Relaxed structures: LaCu2BiO2Se2

Biaxial strain was applied to LaCu2BiO2Se2 in the (100) plane. Positive strain is tensile. The atoms and the rest of the lattice relaxed, so that the only stress is the imposed one.

LaCu2BiO2Se2 (P4mm), relaxed in HSE06 (our DFT code):
{"group": "P4mm", "cell": {"a": 3.994, "c": 8.916}, "sites": [["Bi", "1b", 0.5, 0.5, 0.2767], ["Cu", "2c", 0, 0.5, 0.6446], ["La", "1a", 0, 0, 0.0006], ["O", "2c", 0, 0.5, 0.148], ["Se", "1a", 0, 0, 0.4784], ["Se", "1b", 0.5, 0.5, 0.8226]]}

LaCu2BiO2Se2 (P4mm), relaxed in AM05 (VASP):
{"group": "P4mm", "cell": {"a": 3.968, "c": 8.738}, "sites": [["Bi", "1b", 0.5, 0.5, 0.2814], ["Cu", "2c", 0, 0.5, 0.6472], ["La", "1a", 0, 0, 0.9966], ["O", "2c", 0, 0.5, 0.1462], ["Se", "1a", 0, 0, 0.4792], ["Se", "1b", 0.5, 0.5, 0.8196]]}

LaCu2BiO2Se2 (P4mm), relaxed in r2SCAN+D3(BJ) (our DFT code):
{"group": "P4mm", "cell": {"a": 3.975, "c": 8.801}, "sites": [["Bi", "1b", 0.5, 0.5, 0.2795], ["Cu", "2c", 0, 0.5, 0.6456], ["La", "1a", 0, 0, 0.9967], ["O", "2c", 0, 0.5, 0.148], ["Se", "1a", 0, 0, 0.4801], ["Se", "1b", 0.5, 0.5, 0.82]]}

LaCu2BiO2Se2 (P4mm), relaxed in rMS-RPBEl (VASP):
{"group": "P4mm", "cell": {"a": 4.007, "c": 8.886}, "sites": [["Bi", "1b", 0.5, 0.5, 0.2806], ["Cu", "2c", 0, 0.5, 0.6465], ["La", "1a", 0, 0, 0.9987], ["O", "2c", 0, 0.5, 0.1464], ["Se", "1a", 0, 0, 0.4806], ["Se", "1b", 0.5, 0.5, 0.8181]]}

LaCu2BiO2Se2 (P4mm), relaxed in LDA (CP2K):
{"group": "P4mm", "cell": {"a": 3.955, "c": 8.682}, "sites": [["Bi", "1b", 0.5, 0.5, 0.2817], ["Cu", "2c", 0, 0.5, 0.6488], ["La", "1a", 0, 0, 0.9944], ["O", "2c", 0, 0.5, 0.1447], ["Se", "1a", 0, 0, 0.4802], ["Se", "1b", 0.5, 0.5, 0.8201]]}

LaCu2BiO2Se2 (P4mm), +0.5% biaxial strain in the (100) plane, relaxed in HSE06 (our DFT code):
{"group": "Pmm2", "cell": {"a": 3.981, "b": 4.014, "c": 8.961}, "sites": [["Bi", "1d", 0.5, 0.5, 0.276], ["Cu", "1b", 0, 0.5, 0.644], ["Cu", "1c", 0.5, 0, 0.6453], ["La", "1a", 0, 0, 0.0009], ["O", "1b", 0, 0.5, 0.1475], ["O", "1c", 0.5, 0, 0.1483], ["Se", "1a", 0, 0, 0.479], ["Se", "1d", 0.5, 0.5, 0.8227]]}

LaCu2BiO2Se2 (P4mm), +0.5% biaxial strain in the (100) plane, relaxed in PBEsol (our DFT code):
{"group": "Pmm2", "cell": {"a": 3.951, "b": 3.985, "c": 8.764}, "sites": [["Bi", "1d", 0.5, 0.5, 0.2805], ["Cu", "1b", 0, 0.5, 0.6468], ["Cu", "1c", 0.5, 0, 0.6481], ["La", "1a", 0, 0, 0.9961], ["O", "1b", 0, 0.5, 0.1456], ["O", "1c", 0.5, 0, 0.1467], ["Se", "1a", 0, 0, 0.4799], ["Se", "1d", 0.5, 0.5, 0.8198]]}

LaCu2BiO2Se2 (P4mm), +0.5% biaxial strain in the (100) plane, relaxed in r2SCAN (our DFT code):
{"group": "Pmm2", "cell": {"a": 3.981, "b": 4.014, "c": 8.942}, "sites": [["Bi", "1d", 0.5, 0.5, 0.2766], ["Cu", "1b", 0, 0.5, 0.6455], ["Cu", "1c", 0.5, 0, 0.6466], ["La", "1a", 0, 0, 0.998], ["O", "1b", 0, 0.5, 0.1468], ["O", "1c", 0.5, 0, 0.1478], ["Se", "1a", 0, 0, 0.4824], ["Se", "1d", 0.5, 0.5, 0.8199]]}

LaCu2BiO2Se2 (P4mm), +0.5% biaxial strain in the (100) plane, relaxed in r2SCAN+D3(BJ) (our DFT code):
{"group": "Pmm2", "cell": {"a": 3.961, "b": 3.995, "c": 8.845}, "sites": [["Bi", "1d", 0.5, 0.5, 0.2788], ["Cu", "1b", 0, 0.5, 0.6451], ["Cu", "1c", 0.5, 0, 0.6464], ["La", "1a", 0, 0, 0.997], ["O", "1b", 0, 0.5, 0.1473], ["O", "1c", 0.5, 0, 0.1484], ["Se", "1a", 0, 0, 0.4806], ["Se", "1d", 0.5, 0.5, 0.8199]]}

LaCu2BiO2Se2 (P4mm), +0.5% biaxial strain in the (100) plane, relaxed in rMS-RPBEl (VASP):
{"group": "Pmm2", "cell": {"a": 3.995, "b": 4.027, "c": 8.93}, "sites": [["Bi", "1d", 0.5, 0.5, 0.2799], ["Cu", "1b", 0, 0.5, 0.6467], ["Cu", "1c", 0.5, 0, 0.6464], ["La", "1a", 0, 0, 0.9991], ["O", "1b", 0, 0.5, 0.1457], ["O", "1c", 0.5, 0, 0.1467], ["Se", "1a", 0, 0, 0.4811], ["Se", "1d", 0.5, 0.5, 0.818]]}

LaCu2BiO2Se2 (P4mm), +1% biaxial strain in the (100) plane, relaxed in HSE06 (our DFT code):
{"group": "Pmm2", "cell": {"a": 3.968, "b": 4.034, "c": 9.006}, "sites": [["Bi", "1d", 0.5, 0.5, 0.2753], ["Cu", "1b", 0, 0.5, 0.6434], ["Cu", "1c", 0.5, 0, 0.6458], ["La", "1a", 0, 0, 0.0013], ["O", "1b", 0, 0.5, 0.1469], ["O", "1c", 0.5, 0, 0.1486], ["Se", "1a", 0, 0, 0.4795], ["Se", "1d", 0.5, 0.5, 0.8227]]}

LaCu2BiO2Se2 (P4mm), +1% biaxial strain in the (100) plane, relaxed in PBEsol (our DFT code):
{"group": "Pmm2", "cell": {"a": 3.937, "b": 4.005, "c": 8.807}, "sites": [["Bi", "1d", 0.5, 0.5, 0.2799], ["Cu", "1b", 0, 0.5, 0.6463], ["Cu", "1c", 0.5, 0, 0.6489], ["La", "1a", 0, 0, 0.9965], ["O", "1b", 0, 0.5, 0.1449], ["O", "1c", 0.5, 0, 0.1471], ["Se", "1a", 0, 0, 0.4804], ["Se", "1d", 0.5, 0.5, 0.8196]]}

LaCu2BiO2Se2 (P4mm), +1% biaxial strain in the (100) plane, relaxed in r2SCAN (our DFT code):
{"group": "Pmm2", "cell": {"a": 3.967, "b": 4.034, "c": 8.987}, "sites": [["Bi", "1d", 0.5, 0.5, 0.2759], ["Cu", "1b", 0, 0.5, 0.645], ["Cu", "1c", 0.5, 0, 0.6472], ["La", "1a", 0, 0, 0.9983], ["O", "1b", 0, 0.5, 0.1462], ["O", "1c", 0.5, 0, 0.1481], ["Se", "1a", 0, 0, 0.483], ["Se", "1d", 0.5, 0.5, 0.82]]}

LaCu2BiO2Se2 (P4mm), +1% biaxial strain in the (100) plane, relaxed in r2SCAN+D3(BJ) (our DFT code):
{"group": "Pmm2", "cell": {"a": 3.948, "b": 4.015, "c": 8.889}, "sites": [["Bi", "1d", 0.5, 0.5, 0.2782], ["Cu", "1b", 0, 0.5, 0.6445], ["Cu", "1c", 0.5, 0, 0.647], ["La", "1a", 0, 0, 0.9974], ["O", "1b", 0, 0.5, 0.1467], ["O", "1c", 0.5, 0, 0.1487], ["Se", "1a", 0, 0, 0.4812], ["Se", "1d", 0.5, 0.5, 0.8199]]}

LaCu2BiO2Se2 (P4mm), +1% biaxial strain in the (100) plane, relaxed in rMS-RPBEl (VASP):
{"group": "Pmm2", "cell": {"a": 3.983, "b": 4.047, "c": 8.974}, "sites": [["Bi", "1d", 0.5, 0.5, 0.2791], ["Cu", "1b", 0, 0.5, 0.6468], ["Cu", "1c", 0.5, 0, 0.6467], ["La", "1a", 0, 0, 0.9995], ["O", "1b", 0, 0.5, 0.145], ["O", "1c", 0.5, 0, 0.1469], ["Se", "1a", 0, 0, 0.4817], ["Se", "1d", 0.5, 0.5, 0.8179]]}

LaCu2BiO2Se2 (P4mm), +1.5% biaxial strain in the (100) plane, relaxed in HSE06 (our DFT code):
{"group": "Pmm2", "cell": {"a": 3.956, "b": 4.054, "c": 9.05}, "sites": [["Bi", "1d", 0.5, 0.5, 0.2746], ["Cu", "1b", 0, 0.5, 0.6428], ["Cu", "1c", 0.5, 0, 0.6464], ["La", "1a", 0, 0, 0.0017], ["O", "1b", 0, 0.5, 0.1464], ["O", "1c", 0.5, 0, 0.1488], ["Se", "1a", 0, 0, 0.4801], ["Se", "1d", 0.5, 0.5, 0.8228]]}

LaCu2BiO2Se2 (P4mm), +1.5% biaxial strain in the (100) plane, relaxed in PBEsol (our DFT code):
{"group": "Pmm2", "cell": {"a": 3.923, "b": 4.024, "c": 8.851}, "sites": [["Bi", "1d", 0.5, 0.5, 0.2792], ["Cu", "1b", 0, 0.5, 0.6459], ["Cu", "1c", 0.5, 0, 0.6496], ["La", "1a", 0, 0, 0.9969], ["O", "1b", 0, 0.5, 0.1442], ["O", "1c", 0.5, 0, 0.1474], ["Se", "1a", 0, 0, 0.481], ["Se", "1d", 0.5, 0.5, 0.8194]]}

LaCu2BiO2Se2 (P4mm), +1.5% biaxial strain in the (100) plane, relaxed in r2SCAN (our DFT code):
{"group": "Pmm2", "cell": {"a": 3.955, "b": 4.054, "c": 9.031}, "sites": [["Bi", "1d", 0.5, 0.5, 0.2751], ["Cu", "1b", 0, 0.5, 0.6445], ["Cu", "1c", 0.5, 0, 0.6478], ["La", "1a", 0, 0, 0.9986], ["O", "1b", 0, 0.5, 0.1456], ["O", "1c", 0.5, 0, 0.1483], ["Se", "1a", 0, 0, 0.4836], ["Se", "1d", 0.5, 0.5, 0.82]]}

LaCu2BiO2Se2 (P4mm), +1.5% biaxial strain in the (100) plane, relaxed in AM05 (VASP):
{"group": "Pmm2", "cell": {"a": 3.929, "b": 4.028, "c": 8.869}, "sites": [["Bi", "1d", 0.5, 0.5, 0.2791], ["Cu", "1b", 0, 0.5, 0.6459], ["Cu", "1c", 0.5, 0, 0.6496], ["La", "1a", 0, 0, 0.9977], ["O", "1b", 0, 0.5, 0.144], ["O", "1c", 0.5, 0, 0.1472], ["Se", "1a", 0, 0, 0.4811], ["Se", "1d", 0.5, 0.5, 0.8191]]}

LaCu2BiO2Se2 (P4mm), +1.5% biaxial strain in the (100) plane, relaxed in r2SCAN+D3(BJ) (our DFT code):
{"group": "Pmm2", "cell": {"a": 3.935, "b": 4.035, "c": 8.933}, "sites": [["Bi", "1d", 0.5, 0.5, 0.2775], ["Cu", "1b", 0, 0.5, 0.644], ["Cu", "1c", 0.5, 0, 0.6476], ["La", "1a", 0, 0, 0.9977], ["O", "1b", 0, 0.5, 0.1461], ["O", "1c", 0.5, 0, 0.1491], ["Se", "1a", 0, 0, 0.4817], ["Se", "1d", 0.5, 0.5, 0.8199]]}

LaCu2BiO2Se2 (P4mm), +1.5% biaxial strain in the (100) plane, relaxed in LDA (CP2K):
{"group": "Pmm2", "cell": {"a": 3.913, "b": 4.014, "c": 8.812}, "sites": [["Bi", "1d", 0.5, 0.5, 0.2796], ["Cu", "1b", 0, 0.5, 0.6474], ["Cu", "1c", 0.5, 0, 0.6509], ["La", "1a", 0, 0, 0.9956], ["O", "1b", 0, 0.5, 0.1425], ["O", "1c", 0.5, 0, 0.146], ["Se", "1a", 0, 0, 0.4819], ["Se", "1d", 0.5, 0.5, 0.8196]]}

LaCu2BiO2Se2 (P4mm), +1.5% biaxial strain in the (100) plane, other dimensions held, relaxed in HSE06 (our DFT code):
{"group": "Pmm2", "cell": {"a": 3.994, "b": 4.054, "c": 9.05}, "sites": [["Bi", "1d", 0.5, 0.5, 0.2737], ["Cu", "1b", 0, 0.5, 0.6437], ["Cu", "1c", 0.5, 0, 0.6456], ["La", "1a", 0, 0, 0.0021], ["O", "1b", 0, 0.5, 0.1467], ["O", "1c", 0.5, 0, 0.1481], ["Se", "1a", 0, 0, 0.4809], ["Se", "1d", 0.5, 0.5, 0.8229]]}

LaCu2BiO2Se2 (P4mm), +1.5% biaxial strain in the (100) plane, other dimensions held, relaxed in PBEsol (our DFT code):
{"group": "Pmm2", "cell": {"a": 3.965, "b": 4.024, "c": 8.851}, "sites": [["Bi", "1d", 0.5, 0.5, 0.2782], ["Cu", "1b", 0, 0.5, 0.6469], ["Cu", "1c", 0.5, 0, 0.6489], ["La", "1a", 0, 0, 0.9974], ["O", "1b", 0, 0.5, 0.1446], ["O", "1c", 0.5, 0, 0.1464], ["Se", "1a", 0, 0, 0.482], ["Se", "1d", 0.5, 0.5, 0.8192]]}

LaCu2BiO2Se2 (P4mm), +1.5% biaxial strain in the (100) plane, other dimensions held, relaxed in r2SCAN (our DFT code):
{"group": "Pmm2", "cell": {"a": 3.994, "b": 4.054, "c": 9.031}, "sites": [["Bi", "1d", 0.5, 0.5, 0.2741], ["Cu", "1b", 0, 0.5, 0.6454], ["Cu", "1c", 0.5, 0, 0.6472], ["La", "1a", 0, 0, 0.999], ["O", "1b", 0, 0.5, 0.1459], ["O", "1c", 0.5, 0, 0.1475], ["Se", "1a", 0, 0, 0.4846], ["Se", "1d", 0.5, 0.5, 0.8199]]}

LaCu2BiO2Se2 (P4mm), +1.5% biaxial strain in the (100) plane, other dimensions held, relaxed in r2SCAN+D3(BJ) (our DFT code):
{"group": "Pmm2", "cell": {"a": 3.975, "b": 4.035, "c": 8.933}, "sites": [["Bi", "1d", 0.5, 0.5, 0.2765], ["Cu", "1b", 0, 0.5, 0.6449], ["Cu", "1c", 0.5, 0, 0.6469], ["La", "1a", 0, 0, 0.9982], ["O", "1b", 0, 0.5, 0.1465], ["O", "1c", 0.5, 0, 0.1482], ["Se", "1a", 0, 0, 0.4826], ["Se", "1d", 0.5, 0.5, 0.8198]]}

LaCu2BiO2Se2 (P4mm), +1.5% biaxial strain in the (100) plane, other dimensions held, relaxed in rMS-RPBEl (VASP):
{"group": "Pmm2", "cell": {"a": 4.007, "b": 4.067, "c": 9.019}, "sites": [["Bi", "1d", 0.5, 0.5, 0.2774], ["Cu", "1b", 0, 0.5, 0.6471], ["Cu", "1c", 0.5, 0, 0.6468], ["La", "1a", 0, 0, 0.0003], ["O", "1b", 0, 0.5, 0.1447], ["O", "1c", 0.5, 0, 0.1464], ["Se", "1a", 0, 0, 0.4832], ["Se", "1d", 0.5, 0.5, 0.8176]]}
